Relaxed structures: CeAu4Zn2

In CeAu4Zn2, a fraction x of the Zn atoms was replaced by Ga. Every composition used one cell of 7 atoms with 2 of these sites, and the atoms and the lattice relaxed.

CeAu4Zn2 (I4/mmm), spin-polarized, relaxed in PBEsol (VASP):
{"group": "I4/mmm", "cell": {"a": 6.905, "c": 5.277}, "sites": [["Au", "8h", 0.1988, 0.1988, 0.5], ["Ce", "2a", 0, 0, 0], ["Zn", "4d", 0, 0.5, 0.25]]}

CeAu4Zn2 (I4/mmm), spin-polarized, relaxed in r2SCAN (VASP):
{"group": "I4/mmm", "cell": {"a": 7.009, "c": 5.343}, "sites": [["Au", "8h", 0.1984, 0.1984, 0.5], ["Ce", "2a", 0, 0, 0], ["Zn", "4d", 0, 0.5, 0.25]]}

CeAu4ZnGa (I-4m2), spin-polarized, unstable to distortion according to a learned potential, relaxed in r2SCAN (VASP) (doubtful: the cells may be in different spin or electronic states, so their differences needn't come from the stated change):
{"group": "I-4m2", "cell": {"a": 7.011, "c": 5.366}, "sites": [["Au", "8g", 0.1983, 0.1983, 0.5], ["Ce", "2a", 0, 0, 0], ["Ga", "2d", 0, 0.5, 0.75], ["Zn", "2c", 0, 0.5, 0.25]]}

CeAu4ZnGa (I-4m2), spin-polarized, unstable to distortion according to a learned potential, relaxed in HISS (our DFT code):
{"group": "I-4m2", "cell": {"a": 7.027, "c": 5.392}, "sites": [["Au", "8g", 0.1973, 0.1973, 0.5], ["Ce", "2a", 0, 0, 0], ["Ga", "2d", 0, 0.5, 0.75], ["Zn", "2c", 0, 0.5, 0.25]]}
